Relaxed structures from a DFT study of interstitial Co in BeO (P63mc)

They can include metastable forms and reference structures, such as a clean host or a free molecule. Learned potentials proposed many of the starting structures, and made any amorphous part.

A periodic cell (Be112CoO112, charge -2, net moment 1 μB), relaxed in r2SCAN:
225
Lattice="-1.3454 11.6517 -4.3705 -9.4179 6.991 4.3705 9.4179 -2.3303 8.741" pbc="T T T"
Co -1.535 11.081 -2.756
O -1.246 8.232 -2.724
O -4.136 13.389 -2.716
Be -2.842 12.531 -2.151
Be -1.564 9.499 -1.834
O 0.001 3.132 -0.553
O -1.341 5.437 -0.53
O -2.686 7.716 -0.469
O 0.038 7.717 -0.501
O -4.039 10.086 -0.494
O 1.379 10.088 -0.529
O -5.389 12.439 -0.539
O -2.724 12.471 -0.494
O -6.724 14.765 -0.533
O -1.247 9.956 -0.305
Be -2.649 10.843 -0.064
Be -0.013 1.547 -0.014
Be -1.347 3.889 -0.003
Be -2.699 6.19 0.017
Be 0.019 6.185 0.011
Be -4.029 8.546 0.013
Be 1.358 8.539 0.008
Be -5.373 10.871 -0.049
Be 0.031 10.853 0.014
Be -6.724 13.203 -0.012
Be -4.061 13.219 0.009
Be -8.075 15.542 -0.007
Be -1.315 8.44 0.136
O 0.001 1.683 1.615
O 1.356 3.921 1.65
O -5.389 6.236 1.645
O 2.694 6.226 1.644
O -6.716 8.55 1.638
O 4.025 8.558 1.633
O -8.057 10.853 1.644
O -5.376 10.878 1.645
O -9.112 18.007 1.574
O -4.077 3.944 1.652
O -1.357 3.934 1.654
O -2.699 6.212 1.674
O 0.008 6.212 1.665
O -4.033 8.541 1.673
O -1.341 8.494 1.742
O 1.34 8.548 1.658
O -2.679 10.876 1.659
O 0.02 10.885 1.683
O 2.687 10.881 1.653
O -9.367 13.117 1.651
O -6.717 13.199 1.65
O -4.042 13.212 1.661
O -1.345 13.211 1.653
O -8.046 15.519 1.654
O -5.369 15.537 1.657
Be 1.369 0.819 2.21
Be 2.697 3.138 2.184
Be -2.732 3.194 2.196
Be -0.005 3.158 2.179
Be 4.039 5.45 2.18
Be -4.058 5.463 2.194
Be -1.348 5.455 2.198
Be 1.356 5.451 2.192
Be -5.387 7.777 2.188
Be -2.705 7.755 2.221
Be 0.016 7.754 2.224
Be 2.691 7.778 2.19
Be -6.712 10.094 2.173
Be -4.027 10.106 2.168
Be -1.341 10.097 2.182
Be 1.349 10.101 2.199
Be 4.036 10.107 2.189
Be -8.043 12.387 2.183
Be -5.377 12.421 2.176
Be -2.69 12.421 2.169
Be 0.001 12.432 2.186
Be -9.337 14.649 2.198
Be -6.71 14.755 2.181
Be -4.032 14.757 2.186
Be -8.021 17.095 2.181
O 4.033 0.779 3.836
O -0.006 3.127 3.84
O 2.686 3.115 3.839
O 5.374 3.109 3.832
O -6.707 5.432 3.807
O -4.037 5.449 3.842
O 1.337 5.44 3.84
O 4.02 5.431 3.819
O -1.349 5.451 3.848
O 5.335 7.744 3.764
O -8.061 7.806 3.783
O -5.389 7.774 3.841
O 2.659 7.763 3.815
O -6.719 10.109 3.828
O -4.035 10.101 3.835
O -1.348 10.101 3.844
O 1.341 10.099 3.845
O 4.027 10.128 3.821
O -8.051 12.418 3.837
O -5.377 12.429 3.829
O -2.692 12.431 3.825
O -0.001 12.434 3.833
O -6.714 14.753 3.833
O -4.034 14.76 3.83
O 1.354 0.786 3.865
O -2.701 3.143 3.853
O -2.704 7.769 3.862
O -0.007 7.763 3.856
Be 6.634 8.618 4.326
Be 4.045 -0.776 4.373
Be -0.01 1.555 4.36
Be 2.69 1.56 4.378
Be 5.373 1.559 4.369
Be -4.045 3.896 4.377
Be -1.35 3.893 4.375
Be 1.342 3.888 4.369
Be 4.03 3.893 4.371
Be -8.089 6.24 4.352
Be -5.389 6.218 4.377
Be -2.697 6.219 4.382
Be -0.002 6.217 4.382
Be 2.687 6.227 4.365
Be 5.373 6.228 4.352
Be -1.352 8.55 4.378
Be 1.341 8.545 4.388
Be -6.736 8.556 4.374
Be -4.049 8.552 4.376
Be 4.017 8.56 4.422
Be -8.069 10.871 4.367
Be -5.378 10.879 4.366
Be -2.693 10.88 4.366
Be -0.003 10.879 4.372
Be 2.685 10.884 4.379
Be -6.716 13.204 4.37
Be -4.033 13.204 4.362
Be -1.348 13.203 4.36
Be -5.379 15.54 4.368
O 6.067 8.904 5.799
O 6.713 -0.762 5.995
O 5.366 1.55 6.016
O 2.69 1.561 6.027
O 6.706 3.834 6.027
O -1.344 3.886 6.024
O 1.34 3.886 6.019
O 4.021 3.883 6.018
O -5.31 6.22 6.023
O -2.677 6.215 6.028
O -0.012 6.212 6.026
O 2.663 6.214 6.011
O 5.344 6.155 5.971
O -1.373 8.549 6.026
O -6.697 8.614 6.026
O -4.036 8.556 6.024
O 1.257 8.55 6.024
O 3.756 8.649 5.962
O -5.375 10.896 6.016
O -2.697 10.879 6.019
O -0.022 10.883 6.019
O 2.634 10.934 6.017
O -4.037 13.204 6
O -1.352 13.193 5.99
O 1.327 13.228 6.012
O -2.7 15.545 5.994
Be 1.342 5.443 6.549
Be 4.024 5.464 6.54
Be -5.385 7.778 6.549
Be 2.644 7.793 6.542
Be 1.329 10.104 6.545
Be 3.993 10.097 6.52
Be -4.05 14.761 6.537
Be -1.346 14.751 6.524
Be 4.031 0.779 6.558
Be 6.717 0.782 6.554
Be 0.001 3.107 6.551
Be 2.689 3.114 6.551
Be 5.367 3.102 6.553
Be 8.074 3.095 6.554
Be -4.015 5.439 6.558
Be -1.343 5.436 6.558
Be 6.706 5.421 6.564
Be 5.889 7.608 6.63
Be -2.702 7.773 6.555
Be -0.032 7.773 6.556
Be -4.041 10.109 6.554
Be -1.356 10.105 6.558
Be -2.691 12.436 6.556
Be -0.007 12.436 6.554
Be 2.669 12.452 6.555
O 8.045 -1.471 8.115
O -1.32 14.696 8.104
O 4.024 0.79 8.204
O 6.712 0.816 8.196
O -0.002 3.109 8.196
O 2.686 3.116 8.197
O 5.366 3.112 8.206
O -4.026 5.439 8.204
O -1.349 5.442 8.2
O 1.344 5.443 8.194
O 4.035 5.443 8.2
O -2.699 7.775 8.201
O -0.015 7.77 8.204
O 2.672 7.764 8.205
O -1.349 10.098 8.209
O 1.349 10.09 8.198
O -2.692 12.419 8.198
O 0.021 12.407 8.195
Be 2.683 1.565 8.741
Be 5.365 1.57 8.742
Be -1.346 3.888 8.734
Be 1.343 3.893 8.729
Be 4.03 3.9 8.735
Be -2.695 6.223 8.735
Be 0.001 6.22 8.729
Be 2.697 6.225 8.729
Be -1.351 8.548 8.744
Be 1.347 8.539 8.733
Be 0.012 10.863 8.74
Be 6.71 -0.748 8.751
Be -2.697 10.88 8.751
Be -1.332 13.208 8.763
O 1.346 3.898 10.361
O 0.004 6.224 10.359
O -1.35 8.533 10.388
Be 2.681 3.122 10.919
Be 1.346 5.45 10.903
Be -1.351 5.461 10.891
Be 0.004 7.766 10.92

A periodic cell (Be112CoO112, net moment 1 μB), relaxed in r2SCAN:
225
Lattice="-1.3454 11.6517 -4.3705 -9.4179 6.991 4.3705 9.4179 -2.3303 8.741" pbc="T T T"
Co -1.344 11.152 -2.991
O -1.342 8.38 -2.669
O -4.111 13.304 -2.721
Be -2.842 12.492 -2.161
Be -1.342 9.699 -1.871
O 0.004 3.127 -0.542
O -1.342 5.439 -0.532
O -2.7 7.745 -0.513
O 0.014 7.745 -0.513
O -4.047 10.091 -0.539
O 1.362 10.09 -0.538
O -5.384 12.427 -0.54
O -2.707 12.424 -0.531
O -6.716 14.754 -0.535
O -1.342 9.991 -0.373
Be 0.003 1.578 -0.033
Be -1.347 3.889 -0.001
Be -2.698 6.195 0.009
Be 0.014 6.195 0.01
Be -4.042 8.54 0.006
Be 1.358 8.539 0.006
Be -5.391 10.876 -0.003
Be -2.708 10.866 0.012
Be 0.023 10.866 0.013
Be -6.726 13.204 -0.004
Be -4.046 13.211 0.008
Be -8.059 15.533 -0.007
Be -1.342 8.451 0.108
O -8.945 18.062 1.513
O 0.004 1.6 1.644
O -4.055 3.913 1.65
O -5.372 6.229 1.637
O 2.696 6.222 1.65
O -6.711 8.553 1.635
O 4.027 8.551 1.637
O -8.065 10.869 1.648
O -5.375 10.877 1.646
O 2.689 10.874 1.648
O -6.718 13.2 1.649
O -1.342 13.198 1.641
O -1.347 3.902 1.651
O 1.356 3.901 1.652
O -2.687 6.213 1.657
O 0.008 6.212 1.658
O -4.03 8.547 1.656
O -1.343 8.51 1.71
O 1.341 8.545 1.654
O -2.693 10.874 1.659
O 0.008 10.874 1.659
O -9.396 13.169 1.654
O -4.031 13.203 1.651
O -8.056 15.531 1.652
O -5.361 15.529 1.653
Be 1.501 0.841 2.211
Be 0.005 3.13 2.187
Be -2.713 3.156 2.188
Be 2.721 3.157 2.19
Be -4.037 5.449 2.184
Be -1.339 5.443 2.191
Be 1.353 5.442 2.187
Be 4.046 5.454 2.185
Be -5.377 7.774 2.184
Be -2.699 7.756 2.213
Be 0.012 7.755 2.212
Be 2.687 7.772 2.182
Be -6.718 10.101 2.18
Be -4.034 10.1 2.192
Be -1.343 10.094 2.193
Be 1.348 10.097 2.192
Be 4.034 10.1 2.18
Be -8.055 12.411 2.186
Be -5.374 12.428 2.184
Be -2.685 12.427 2.186
Be 0.002 12.428 2.185
Be -9.37 14.689 2.201
Be -6.708 14.752 2.182
Be -4.024 14.753 2.186
Be -7.939 17.097 2.176
O 1.368 0.773 3.841
O 4.045 0.776 3.833
O -2.686 3.115 3.841
O 0.005 3.106 3.836
O 2.697 3.115 3.843
O 5.382 3.109 3.836
O -6.657 5.416 3.779
O -4.007 5.437 3.831
O -1.332 5.436 3.838
O 1.347 5.434 3.837
O 4.032 5.437 3.837
O 5.317 7.747 3.779
O -8.041 7.822 3.781
O -5.367 7.772 3.838
O -0.001 7.762 3.849
O 2.665 7.766 3.828
O -6.711 10.12 3.828
O -4.03 10.104 3.84
O -1.344 10.099 3.841
O 1.339 10.098 3.84
O 4.024 10.102 3.835
O -8.06 12.428 3.836
O -5.372 12.436 3.831
O -2.685 12.429 3.834
O -0.002 12.43 3.834
O -6.718 14.757 3.832
O -4.028 14.76 3.835
O -2.69 7.764 3.852
Be -7.905 6.273 4.286
Be 6.564 8.604 4.285
Be 4.052 -0.777 4.368
Be 0.004 1.547 4.354
Be 2.708 1.56 4.379
Be 5.386 1.553 4.366
Be -4.026 3.887 4.372
Be -1.338 3.883 4.373
Be 1.349 3.883 4.373
Be 4.038 3.888 4.373
Be -5.332 6.216 4.373
Be -2.67 6.211 4.378
Be 0.007 6.21 4.378
Be 2.685 6.215 4.369
Be 5.374 6.214 4.364
Be -1.345 8.545 4.376
Be 1.332 8.544 4.377
Be 3.991 8.545 4.37
Be -6.698 8.578 4.367
Be -4.025 8.552 4.376
Be -8.061 10.881 4.371
Be -5.369 10.89 4.372
Be -2.685 10.88 4.374
Be -0.003 10.879 4.374
Be 2.679 10.88 4.37
Be -6.717 13.207 4.37
Be -4.028 13.206 4.364
Be -1.343 13.207 4.372
Be -5.376 15.537 4.365
O 6.259 8.741 5.883
O 6.718 -0.769 6.008
O 5.375 1.546 6.016
O 2.695 1.553 6.023
O 6.711 3.848 6.024
O -1.334 3.878 6.023
O 1.346 3.878 6.022
O 4.033 3.881 6.023
O -5.245 6.217 6.021
O -2.645 6.214 6.025
O 0.009 6.211 6.026
O 2.678 6.208 6.02
O 5.373 6.21 6.022
O 1.308 8.548 6.023
O 3.906 8.546 6.02
O -6.647 8.644 6.021
O -4.006 8.562 6.022
O -1.345 8.552 6.024
O -5.359 10.909 6.022
O -2.683 10.886 6.025
O -0.007 10.883 6.024
O 2.662 10.889 6.019
O -4.029 13.208 6.009
O -1.344 13.21 6.022
O 1.34 13.205 6.009
O -2.691 15.542 6.02
Be 6.723 0.779 6.55
Be -5.335 7.78 6.547
Be 5.254 7.775 6.545
Be 3.993 10.11 6.544
Be -4.053 14.756 6.524
Be 4.035 0.771 6.555
Be 0.005 3.098 6.554
Be 2.69 3.105 6.557
Be 5.369 3.088 6.554
Be 8.075 3.094 6.557
Be -3.971 5.434 6.56
Be -1.323 5.432 6.559
Be 1.346 5.429 6.556
Be 4.024 5.435 6.552
Be 6.686 5.367 6.572
Be -2.676 7.772 6.555
Be -0.013 7.768 6.557
Be 2.632 7.765 6.559
Be -4.025 10.112 6.556
Be -1.345 10.104 6.559
Be 1.33 10.102 6.555
Be -2.686 12.437 6.56
Be -0.002 12.435 6.559
Be 2.683 12.438 6.553
Be -1.343 14.761 6.563
O 8.047 -1.498 8.151
O 4.033 0.778 8.204
O 6.718 0.798 8.198
O 0.004 3.106 8.206
O 2.691 3.108 8.206
O 5.376 3.105 8.203
O -4.018 5.434 8.208
O -1.338 5.435 8.207
O 1.348 5.434 8.206
O 4.035 5.438 8.201
O -2.686 7.77 8.205
O -0.004 7.77 8.206
O 2.678 7.766 8.209
O -1.344 10.101 8.211
O 1.346 10.097 8.206
O -2.693 12.428 8.217
O 0.007 12.428 8.217
O -1.342 14.736 8.209
Be 6.702 -0.745 8.736
Be 2.688 1.552 8.735
Be 5.372 1.561 8.741
Be -1.339 3.884 8.74
Be 1.346 3.883 8.74
Be 4.037 3.888 8.734
Be -2.684 6.217 8.737
Be 0.004 6.217 8.732
Be 2.692 6.216 8.734
Be -1.345 8.546 8.74
Be 1.342 8.544 8.741
Be -2.693 10.871 8.741
Be 0.006 10.87 8.741
Be -1.343 13.203 8.757
O 1.351 3.889 10.391
O 0.004 6.225 10.372
O -1.346 8.541 10.39
Be 2.712 3.103 10.894
Be -1.348 5.459 10.896
Be 1.355 5.458 10.896
Be 0.003 7.773 10.919

A periodic cell (Be112CoO112, charge +2, net moment 3 μB), relaxed in r2SCAN:
225
Lattice="-1.3454 11.6517 -4.3705 -9.4179 6.991 4.3705 9.4179 -2.3303 8.741" pbc="T T T"
O -1.122 8.655 -2.787
O -2.69 10.863 -2.719
O 0.031 10.914 -2.718
O -4.035 13.212 -2.72
Be -1.299 10.172 -2.185
Be -2.691 12.438 -2.186
Be -1.353 6.993 -0.953
O 0.002 3.113 -0.531
O -1.341 5.505 -0.549
O -0.059 7.726 -0.547
O -4.03 10.091 -0.532
O -1.342 10.126 -0.523
O 1.336 10.084 -0.534
O -5.38 12.432 -0.528
O -2.691 12.434 -0.535
O -6.71 14.755 -0.54
O -2.61 7.719 -0.417
Be 0.007 1.542 0.003
Be -1.343 3.815 0.019
Be -4.084 8.572 0.031
Be 1.402 8.572 0.02
Be -5.391 10.883 0.006
Be -2.706 10.908 0.012
Be 0.019 10.909 0.016
Be -6.72 13.204 -0.001
Be -4.035 13.209 0.005
Be -8.027 15.549 -0.037
Be -5.367 15.528 0.008
Be 0.157 6.12 0.13
Be -2.845 6.12 0.156
Be -1.344 8.723 0.158
O -1.342 3.891 1.641
O 1.336 8.533 1.642
O 4.028 8.539 1.645
O 2.679 10.858 1.648
O -7.985 15.553 1.631
O 0.002 1.557 1.653
O -4.038 3.882 1.654
O 1.351 3.88 1.656
O -5.381 6.211 1.655
O -2.703 6.194 1.707
O 0.01 6.204 1.683
O 2.69 6.21 1.651
O -6.721 8.542 1.65
O -4.032 8.542 1.656
O -1.336 8.563 1.709
O -8.07 10.871 1.653
O -5.377 10.872 1.653
O -2.688 10.877 1.659
O 0 10.878 1.66
O -9.435 13.213 1.659
O -6.724 13.202 1.657
O -4.033 13.205 1.655
O -1.346 13.204 1.656
O -5.36 15.53 1.655
Be -9.268 14.807 2.041
Be 1.361 0.802 2.189
Be -2.694 3.104 2.192
Be 0.008 3.102 2.194
Be 2.702 3.103 2.19
Be -4.067 5.415 2.232
Be -1.345 5.417 2.23
Be 1.373 5.416 2.222
Be 4.034 5.427 2.174
Be -5.388 7.763 2.196
Be -2.703 7.773 2.23
Be 0.015 7.772 2.229
Be 2.698 7.762 2.192
Be -6.717 10.09 2.186
Be -4.033 10.107 2.198
Be -1.344 10.136 2.235
Be 1.343 10.098 2.194
Be 4.029 10.089 2.183
Be -8.04 12.407 2.183
Be -5.367 12.424 2.188
Be -2.69 12.437 2.194
Be -0.002 12.437 2.193
Be -6.675 14.753 2.186
Be -4.021 14.757 2.191
Be -8.046 17.118 2.181
O 1.35 0.785 3.841
O 4.03 0.767 3.836
O -2.684 3.106 3.834
O 0 3.106 3.836
O 2.692 3.105 3.84
O 5.366 3.087 3.818
O -6.722 5.442 3.833
O -1.346 5.429 3.848
O 1.337 5.428 3.844
O 4.007 5.43 3.813
O -8.065 7.775 3.834
O -5.377 7.767 3.838
O -2.692 7.764 3.849
O -0.001 7.763 3.849
O 2.686 7.768 3.838
O 5.372 7.798 3.81
O -6.718 10.092 3.834
O -4.031 10.098 3.841
O 1.341 10.092 3.836
O 4.031 10.11 3.832
O -8.043 12.408 3.843
O -5.37 12.428 3.84
O -2.687 12.427 3.846
O -0.002 12.43 3.843
O -6.734 14.752 3.839
O -4.036 14.753 3.842
O -4.041 5.43 3.854
O -1.346 10.105 3.859
Be 5.283 6.273 4.309
Be 4.042 -0.778 4.372
Be 5.373 1.528 4.364
Be 0.002 1.558 4.377
Be 2.694 1.556 4.376
Be -1.342 3.874 4.384
Be 1.345 3.874 4.38
Be 4.029 3.88 4.361
Be -8.059 6.233 4.364
Be -5.378 6.22 4.378
Be -2.692 6.207 4.385
Be -0.005 6.207 4.386
Be 2.665 6.215 4.376
Be -6.718 8.543 4.373
Be -4.038 8.546 4.379
Be -1.347 8.544 4.383
Be 1.343 8.546 4.38
Be 4.021 8.568 4.367
Be 6.726 8.551 4.358
Be -8.047 10.839 4.383
Be -5.375 10.871 4.37
Be -2.693 10.88 4.384
Be 0.005 10.879 4.376
Be 2.683 10.872 4.371
Be 5.38 10.865 4.371
Be -6.688 13.2 4.38
Be -4.025 13.205 4.376
Be -1.346 13.206 4.376
Be 1.341 13.204 4.37
Be -5.37 15.536 4.372
O 5.116 6.368 5.942
O 6.723 -0.798 6.02
O 5.362 1.502 6.022
O 2.691 1.552 6.026
O 6.743 3.632 5.953
O -1.341 3.88 6.026
O 1.344 3.877 6.025
O 4.051 3.89 6.023
O -5.37 6.22 6.024
O -2.693 6.21 6.024
O -0.019 6.209 6.023
O 2.624 6.218 6.024
O -4.035 8.54 6.02
O -1.349 8.539 6.022
O 1.333 8.548 6.023
O -6.717 8.553 6.023
O 3.999 8.6 6.021
O -5.38 10.872 6.015
O -2.691 10.88 6.042
O 0.004 10.874 6.022
O 2.681 10.886 6.021
O -4.032 13.202 6.037
O -1.349 13.202 6.04
O 1.348 13.209 6.02
O -2.69 15.536 6.014
Co 6.673 5.469 6.249
Be 8.104 2.949 6.41
Be 6.714 0.732 6.548
Be -0.004 7.759 6.55
Be -4.044 10.087 6.542
Be -1.337 10.088 6.535
Be 0.01 12.426 6.533
Be -4.035 14.77 6.538
Be -1.345 14.771 6.538
Be 4.017 0.75 6.558
Be 5.341 3.025 6.554
Be -0.001 3.104 6.561
Be 2.683 3.103 6.555
Be -4.028 5.435 6.558
Be -1.353 5.432 6.56
Be 1.312 5.431 6.559
Be 3.939 5.451 6.558
Be -5.377 7.77 6.557
Be -2.694 7.76 6.552
Be 2.67 7.779 6.554
Be 5.32 7.845 6.557
Be 1.347 10.096 6.551
Be 4.021 10.125 6.559
Be -2.692 12.43 6.56
Be 2.687 12.425 6.552
O 8.076 -1.55 8.209
O 4.029 0.769 8.209
O 6.733 0.786 8.205
O 0 3.103 8.212
O 2.687 3.106 8.204
O 5.359 3.088 8.216
O -4.041 5.431 8.207
O -1.346 5.432 8.207
O 1.346 5.43 8.208
O 4.046 5.435 8.208
O -2.694 7.755 8.203
O 0.011 7.75 8.198
O 2.693 7.765 8.209
O -1.325 10.073 8.189
O 1.35 10.095 8.211
O 0.03 12.423 8.19
O -1.337 14.78 8.187
O -2.695 12.43 8.288
Be -1.344 3.882 8.738
Be 1.34 3.881 8.74
Be -2.691 6.199 8.739
Be 0.002 6.197 8.74
Be 2.678 6.215 8.746
Be -1.335 8.494 8.702
Be 1.347 8.536 8.736
Be -2.695 10.79 8.667
Be 0.011 10.867 8.688
Be -1.277 13.25 8.668
Be 5.362 1.518 8.752
Be 4.001 3.879 8.751
O 1.349 3.882 10.388
O 0.01 6.194 10.393
O -1.319 8.455 10.371
Be 2.683 3.108 10.922
Be -1.343 5.429 10.924
Be 1.352 5.429 10.924
Be 0.03 7.721 10.924

A periodic cell (Be52CoO52, charge +3), relaxed in r2SCAN with forces of up to 0.27 eV/Å left:
105
Lattice="6.7271 6.991 0 -2.6908 9.3213 0 4.0363 2.3303 8.741" pbc="T T T"
Be -0.001 1.545 0.03
Be 5.418 6.232 0.016
Be -1.345 8.548 0.024
Be 1.352 8.55 0.032
Be 4.057 8.565 0.032
Be 0.018 10.792 0.047
Be 2.712 10.862 0.032
Be 5.372 10.883 0.033
Be 4.047 13.213 0.032
Be 1.271 3.847 0.111
Be -0.072 6.269 0.052
Be 2.726 6.328 0.176
Be 1.465 13.171 0.173
O 1.354 3.896 1.684
O 4.056 3.873 1.732
O 0.013 6.217 1.659
O 2.688 6.231 1.737
O 5.386 6.217 1.675
O 6.742 8.544 1.695
O -1.34 8.555 1.691
O 1.351 8.55 1.667
O 4.041 8.552 1.675
O 0.002 10.885 1.675
O 2.704 10.877 1.665
O 5.396 10.88 1.667
O 4.05 13.204 1.671
Be 2.701 3.123 2.22
Be 4.049 5.446 2.237
Be 1.345 5.453 2.245
Be 0.024 7.769 2.191
Be 2.691 7.792 2.232
Be 5.368 7.771 2.178
Be -1.334 10.103 2.158
Be 1.379 10.095 2.188
Be 4.05 10.111 2.198
Be 6.723 10.114 2.205
Be 2.718 12.409 2.231
Be 5.393 12.423 2.207
Be 4.031 14.745 2.178
O 2.714 3.144 3.846
O 0.005 7.76 3.85
O 1.379 10.095 3.827
O 4.052 10.109 3.847
O 1.352 5.441 3.878
O 4.058 5.461 3.888
O 2.68 7.78 3.862
O 5.366 7.774 3.854
O 6.738 10.104 3.857
O 2.693 12.418 3.862
O 5.401 12.422 3.853
O 4.03 14.741 3.856
O 8.089 7.775 3.982
Be 6.653 8.589 4.25
Be 5.383 15.444 4.246
Be 5.39 6.225 4.319
Be 3.99 8.577 4.344
Be 0.169 10.971 4.307
Be 4.043 13.144 4.338
Be 1.359 3.9 4.398
Be 4.064 3.913 4.397
Be 2.693 6.229 4.398
Be 1.348 8.547 4.387
Be 2.717 10.871 4.387
Be 5.388 10.879 4.388
Be 6.739 13.193 4.399
Be 8.213 7.846 5.666
O 2.764 1.603 5.969
O 1.311 8.549 6.042
O 6.733 8.536 6.033
O 3.943 8.6 6.006
O 5.406 10.846 6.05
O 2.684 10.873 6.043
O 8.081 10.874 6.047
O 4.046 13.092 6.003
O 5.371 15.533 6.029
O 4.059 3.909 6.054
O 2.708 6.231 6.055
O 5.453 6.252 6.077
O 6.728 13.208 6.054
Be 5.155 7.888 6.466
Be 4.021 14.5 6.452
Be 2.701 3.134 6.583
Be 3.985 5.417 6.617
Be 2.636 7.777 6.577
Be 1.359 10.092 6.576
Be 4.018 10.146 6.577
Be 6.756 10.149 6.619
Be 2.667 12.387 6.577
Be 5.421 12.382 6.581
Be 8.085 12.431 6.585
Be 6.772 14.735 6.615
Co 6.852 7.062 7.189
O 4.045 5.44 8.242
O 6.751 5.485 8.196
O 2.705 7.779 8.223
O 5.442 7.765 8.187
O 4.041 10.099 8.228
O 6.741 10.103 8.247
O 9.428 10.092 8.227
O 2.703 12.438 8.234
O 5.388 12.432 8.228
O 8.084 12.435 8.227
O 6.739 14.759 8.243
O 8.073 17.098 8.223
O 8.034 7.739 8.398

A periodic cell (Be52CoO52, charge +1, net moment 2 μB), relaxed in r2SCAN with forces of up to 0.20 eV/Å left:
105
Lattice="6.7271 6.991 0 -2.6908 9.3213 0 4.0363 2.3303 8.741" pbc="T T T"
Be 1.392 3.914 0.039
Be 0.005 6.222 0.011
Be 2.69 6.213 0.016
Be 5.375 6.152 0.042
Be -1.352 8.526 0.01
Be 1.325 8.55 0.012
Be -0.011 10.876 0.016
Be 2.631 10.903 0.034
Be 1.337 13.205 0.018
Be 4.024 13.203 0.012
Be 0.056 1.501 0.091
Be 3.96 8.505 0.095
Be 5.372 10.956 0.088
O 1.353 3.896 1.681
O 4.027 3.882 1.668
O -0.005 6.213 1.659
O 2.688 6.219 1.665
O 5.378 6.194 1.684
O -1.354 8.538 1.653
O 1.337 8.547 1.655
O 4.021 8.546 1.69
O 6.727 8.542 1.685
O -0.013 10.872 1.664
O 2.668 10.884 1.671
O 5.374 10.883 1.683
O 4.029 13.198 1.655
Be 2.688 3.101 2.192
Be 1.34 5.448 2.192
Be 4.03 5.434 2.194
Be -0.006 7.771 2.183
Be 2.673 7.77 2.204
Be 5.374 7.76 2.2
Be -1.348 10.083 2.2
Be 1.338 10.095 2.193
Be 4.016 10.107 2.208
Be 6.725 10.103 2.197
Be 2.684 12.428 2.194
Be 5.371 12.439 2.202
Be 4.037 14.746 2.195
O -0.006 7.777 3.83
O 2.686 7.775 3.841
O 5.378 7.774 3.841
O 8.06 7.756 3.837
O 1.341 10.087 3.837
O 6.711 10.096 3.837
O 2.688 12.425 3.837
O 5.367 12.431 3.84
O 4.04 14.752 3.839
O 2.685 3.092 3.852
O 1.333 5.446 3.851
O 4.036 5.439 3.851
O 4.027 10.1 3.851
Be 1.321 3.878 4.32
Be 4.044 3.876 4.329
Be 2.688 6.232 4.334
Be 5.407 6.23 4.335
Be -0.008 10.829 4.332
Be 6.689 13.227 4.331
Be 1.34 8.54 4.374
Be 6.722 8.546 4.373
Be 4.034 8.55 4.377
Be 2.682 10.87 4.373
Be 5.368 10.878 4.375
Be 4.023 13.203 4.375
Be 5.377 15.531 4.375
O 4.071 3.851 5.984
O 2.69 6.267 5.991
O 5.451 6.258 5.995
O 1.342 8.527 6.03
O 4.044 8.55 6.034
O 6.729 8.558 6.03
O 2.681 10.862 6.03
O 5.365 10.884 6.032
O 8.013 10.855 5.977
O 4.015 13.207 6.031
O 6.643 13.249 5.99
O 5.372 15.535 6.028
O 6.722 17.775 5.993
Be 2.683 2.919 6.375
Be 4.202 5.541 6.445
Be 7.899 12.53 6.415
Be 8.044 7.74 6.568
Be 2.695 7.803 6.57
Be 5.399 7.803 6.568
Be 1.36 10.059 6.568
Be 4.029 10.098 6.566
Be 6.686 10.091 6.571
Be 2.707 12.403 6.568
Be 5.334 12.43 6.569
Be 4.064 14.753 6.571
Be 6.703 14.791 6.568
Co 2.678 4.648 7.254
O 6.734 5.437 8.219
O 2.689 7.777 8.217
O 5.391 7.781 8.216
O 8.061 7.754 8.216
O 4.03 10.096 8.214
O 6.711 10.098 8.219
O 2.688 12.415 8.216
O 5.355 12.433 8.215
O 6.709 14.77 8.214
O 8.067 17.07 8.212
O 4.118 5.486 8.278
O 9.409 9.997 8.312
O 7.983 12.48 8.288
